Relaxed structures: Zn6S5Se

One point defect at a time was put into Zn6S5Se: Se-on-S antisite (site 1 of 2); Zn vacancy (site 1 of 3); Zn vacancy (site 2 of 3). The perfect cell has 36 atoms. Its lattice was held, and the atoms relaxed.

Zn6S5Se (P31m), relaxed in r2SCAN+D4:
{"group": "P31m", "cell": {"a": 6.623, "c": 6.277}, "sites": [["S", "2b", "1/3", "2/3", 0.6258], ["S", "3c", 0, 0.663, 0.1249], ["Se", "1a", 0, 0, 0.6264], ["Zn", "1a", 0, 0, 0.0148], ["Zn", "2b", "1/3", "2/3", 0.9977], ["Zn", "3c", 0, 0.6548, 0.4957]]}

A neutral Se-on-S antisite (site 1 of 2) in Zn6S5Se (P31m), 36-atom cell, relaxed in r2SCAN:
{"group": "R3", "cell": {"a": 11.513, "c": 18.895}, "sites": [["S", "3a", 0, 0, 0.2086], ["S", "3a", 0, 0, 0.8755], ["S", "9b", 0.0013, 0.3336, 0.8753], ["S", "9b", 0.1087, 0.2211, 0.0417], ["S", "9b", 0.1093, 0.2223, 0.7094], ["S", "9b", 0.1093, 0.2222, 0.3736], ["Se", "3a", 0, 0, 0.542], ["Se", "9b", 0.0008, 0.6673, 0.8755], ["Zn", "3a", 0, 0, 0.3327], ["Zn", "3a", 0, 0, 0.6705], ["Zn", "3a", 0, 0, 0.9995], ["Zn", "9b", 0.0007, 0.3334, 0.6657], ["Zn", "9b", 0.0008, 0.6673, 0.6714], ["Zn", "9b", 0.1032, 0.2181, 0.1652], ["Zn", "9b", 0.1038, 0.2186, 0.8327], ["Zn", "9b", 0.1068, 0.2259, 0.4966]]}

A neutral Se-on-S antisite (site 1 of 2) in Zn6S5Se (P31m), 36-atom cell, relaxed in PBEsol:
{"group": "R3", "cell": {"a": 11.442, "c": 18.781}, "sites": [["S", "3a", 0, 0, 0.5422], ["S", "3a", 0, 0, 0.8753], ["S", "9b", 0.0014, 0.3337, 0.542], ["S", "9b", 0.1087, 0.221, 0.7083], ["S", "9b", 0.1093, 0.2221, 0.0402], ["S", "9b", 0.1093, 0.2223, 0.3761], ["Se", "3a", 0, 0, 0.2088], ["Se", "9b", 0.0008, 0.6671, 0.5422], ["Zn", "3a", 0, 0, 0.3374], ["Zn", "3a", 0, 0, 0.6661], ["Zn", "3a", 0, 0, 0.9994], ["Zn", "9b", 0.0008, 0.3334, 0.3323], ["Zn", "9b", 0.0009, 0.6673, 0.3382], ["Zn", "9b", 0.103, 0.218, 0.8318], ["Zn", "9b", 0.1037, 0.2186, 0.4994], ["Zn", "9b", 0.1066, 0.2259, 0.1631]]}

A neutral Se-on-S antisite (site 1 of 2) in Zn6S5Se (P31m), 36-atom cell, relaxed in r2SCAN+D4:
{"group": "R3", "cell": {"a": 11.471, "c": 18.832}, "sites": [["S", "3a", 0, 0, 0.5422], ["S", "3a", 0, 0, 0.8753], ["S", "9b", 0.0013, 0.3336, 0.542], ["S", "9b", 0.1087, 0.2211, 0.7083], ["S", "9b", 0.1093, 0.2221, 0.0402], ["S", "9b", 0.1093, 0.2223, 0.3761], ["Se", "3a", 0, 0, 0.2087], ["Se", "9b", 0.0008, 0.6672, 0.5422], ["Zn", "3a", 0, 0, 0.3373], ["Zn", "3a", 0, 0, 0.6661], ["Zn", "3a", 0, 0, 0.9994], ["Zn", "9b", 0.0008, 0.3334, 0.3323], ["Zn", "9b", 0.0008, 0.6673, 0.3381], ["Zn", "9b", 0.1031, 0.2181, 0.8318], ["Zn", "9b", 0.1038, 0.2186, 0.4994], ["Zn", "9b", 0.1067, 0.2259, 0.1632]]}

A neutral Zn vacancy (site 1 of 3) in Zn6S5Se (P31m), 36-atom cell, relaxed in r2SCAN:
{"group": "R3", "cell": {"a": 11.513, "c": 18.895}, "sites": [["S", "3a", 0, 0, 0.2082], ["S", "3a", 0, 0, 0.5448], ["S", "3a", 0, 0, 0.8757], ["S", "9b", 0.0004, 0.3345, 0.2086], ["S", "9b", 0.1082, 0.2194, 0.7085], ["S", "9b", 0.109, 0.2217, 0.0416], ["S", "9b", 0.1091, 0.2215, 0.3743], ["Se", "9b", 0.0011, 0.6674, 0.5422], ["Zn", "3a", 0, 0, 0.3327], ["Zn", "3a", 0, 0, 0.9998], ["Zn", "9b", 0.0026, 0.6721, 0.6726], ["Zn", "9b", 0.0026, 0.3299, 0.6669], ["Zn", "9b", 0.0997, 0.2111, 0.4986], ["Zn", "9b", 0.1025, 0.2183, 0.8291], ["Zn", "9b", 0.1039, 0.2195, 0.1653]]}

A neutral Zn vacancy (site 1 of 3) in Zn6S5Se (P31m), 36-atom cell, relaxed in PBEsol:
{"group": "R3", "cell": {"a": 11.442, "c": 18.781}, "sites": [["S", "3a", 0, 0, 0.2135], ["S", "3a", 0, 0, 0.5423], ["S", "3a", 0, 0, 0.8749], ["S", "9b", 0.0002, 0.3346, 0.8753], ["S", "9b", 0.1065, 0.216, 0.3743], ["S", "9b", 0.1089, 0.2217, 0.7082], ["S", "9b", 0.1091, 0.2215, 0.041], ["Se", "9b", 0.0013, 0.6674, 0.2089], ["Zn", "3a", 0, 0, 0.6664], ["Zn", "3a", 0, 0, 0.9993], ["Zn", "9b", 0.0029, 0.6637, 0.0063], ["Zn", "9b", 0.0029, 0.3299, 0.3337], ["Zn", "9b", 0.0992, 0.2104, 0.1653], ["Zn", "9b", 0.1024, 0.2182, 0.4953], ["Zn", "9b", 0.1038, 0.2196, 0.832]]}

A neutral Zn vacancy (site 1 of 3) in Zn6S5Se (P31m), 36-atom cell, relaxed in r2SCAN+D4:
{"group": "R3", "cell": {"a": 11.471, "c": 18.832}, "sites": [["S", "3a", 0, 0, 0.2127], ["S", "3a", 0, 0, 0.5424], ["S", "3a", 0, 0, 0.8749], ["S", "9b", 0.0002, 0.3344, 0.8753], ["S", "9b", 0.1072, 0.2174, 0.3746], ["S", "9b", 0.109, 0.2218, 0.7082], ["S", "9b", 0.109, 0.2214, 0.0411], ["Se", "9b", 0.0011, 0.6673, 0.2089], ["Zn", "3a", 0, 0, 0.6665], ["Zn", "3a", 0, 0, 0.9993], ["Zn", "9b", 0.0026, 0.3297, 0.3335], ["Zn", "9b", 0.0026, 0.6724, 0.3394], ["Zn", "9b", 0.0994, 0.2107, 0.1655], ["Zn", "9b", 0.1023, 0.218, 0.4955], ["Zn", "9b", 0.1038, 0.2196, 0.8319]]}

A neutral Zn vacancy (site 2 of 3) in Zn6S5Se (P31m), 36-atom cell, spin-polarized, relaxed in r2SCAN:
35
Lattice="6.6472 0 6.2985 -3.3236 5.7566 6.2985 -3.3236 -5.7566 6.2985" pbc="T T T"
Se 0.002 0.004 2.359
Zn -1.144 -1.981 3.188
Zn 2.311 0.045 3.168
Zn -1.116 2.024 3.168
S -1.126 -1.951 5.515
S 2.234 0.005 5.518
S -1.113 1.937 5.518
Zn -0.01 -0.017 6.223
Zn 0.004 -3.847 6.35
Zn -3.333 -1.92 6.35
Zn 3.322 -1.914 6.309
Zn -3.319 1.92 6.309
S 0.011 -3.824 8.655
S -3.317 -1.903 8.655
S 3.329 -1.921 8.657
Se -0.033 -0.058 8.672
S -3.328 1.922 8.657
S 3.316 1.908 8.653
S -0.005 3.826 8.653
Zn 2.139 -3.75 9.476
Zn -4.317 -0.023 9.476
Zn 2.264 -0.015 9.475
Zn -1.145 1.953 9.475
Zn 2.174 3.766 9.467
S 2.203 -3.82 11.812
S -1.109 -1.921 11.772
S -4.409 -0.002 11.812
S 2.239 0.003 11.812
S -1.117 1.94 11.812
S 2.205 3.819 11.807
Zn -0.02 -0.034 12.483
Zn -0.028 -3.785 12.581
Zn -3.264 -1.917 12.581
Se 0.002 0.003 14.952
Zn 0.002 0.003 18.806

A neutral Zn vacancy (site 2 of 3) in Zn6S5Se (P31m), 36-atom cell, spin-polarized, relaxed in PBEsol (doubtful):
35
Lattice="6.6058 0 6.2603 -3.3029 5.7208 6.2603 -3.3029 -5.7208 6.2603" pbc="T T T"
Se 0.004 0.006 2.342
Zn 2.307 0.06 3.148
Zn -1.102 2.028 3.148
Zn -1.139 -1.973 3.171
S -1.116 -1.933 5.48
S 2.221 0.011 5.485
S -1.101 1.929 5.485
Zn -0.003 -0.005 6.222
Zn 0.007 -3.823 6.319
Zn -3.314 -1.905 6.319
Zn 3.297 -1.903 6.267
Zn -3.297 1.904 6.267
S -0.027 -3.748 8.611
S -3.232 -1.897 8.611
S 3.301 -1.904 8.603
Se -0.079 -0.136 8.642
S -3.3 1.907 8.603
S 3.301 1.899 8.606
S -0.006 3.808 8.606
Zn 2.104 -3.729 9.409
Zn -4.281 -0.042 9.409
Zn 2.216 -0.005 9.403
Zn -1.113 1.916 9.403
Zn 2.164 3.748 9.409
S 2.184 -3.791 11.738
S -1.107 -1.918 11.658
S -4.375 -0.004 11.738
S 2.219 0.002 11.736
S -1.108 1.922 11.736
S 2.192 3.797 11.738
Zn -0.032 -0.055 12.411
Zn -0.036 -3.745 12.513
Zn -3.225 -1.904 12.513
Se 0.006 0.011 14.864
Zn 0.005 0.009 18.683

A neutral Zn vacancy (site 2 of 3) in Zn6S5Se (P31m), 36-atom cell, spin-polarized, relaxed in r2SCAN+D4:
35
Lattice="6.6227 0 6.2772 -3.3114 5.7354 6.2772 -3.3114 -5.7354 6.2772" pbc="T T T"
Se 0.002 0.004 2.35
Zn -1.14 -1.975 3.177
Zn 2.304 0.051 3.157
Zn -1.108 2.021 3.157
S -1.123 -1.945 5.495
S 2.225 0.005 5.5
S -1.108 1.929 5.5
Zn -0.011 -0.019 6.208
Zn 0.003 -3.832 6.334
Zn -3.32 -1.914 6.334
Zn 3.309 -1.908 6.287
Zn -3.307 1.912 6.287
S -0.003 -3.788 8.633
S -3.279 -1.897 8.633
S 3.316 -1.913 8.626
S -3.314 1.915 8.626
S 3.305 1.902 8.623
S -0.005 3.813 8.623
Se -0.046 -0.079 8.65
Zn 2.125 -3.735 9.443
Zn -4.297 -0.027 9.443
Zn 2.251 -0.014 9.442
Zn -1.138 1.942 9.442
Zn 2.168 3.754 9.433
S -1.106 -1.915 11.711
S 2.194 -3.804 11.772
S -4.391 -0.002 11.772
S 2.23 0.002 11.772
S -1.114 1.932 11.772
S 2.197 3.805 11.766
Zn -0.023 -0.039 12.44
Zn -0.03 -3.768 12.537
Zn -3.248 -1.91 12.537
Se 0.003 0.006 14.901
Zn 0.002 0.003 18.741
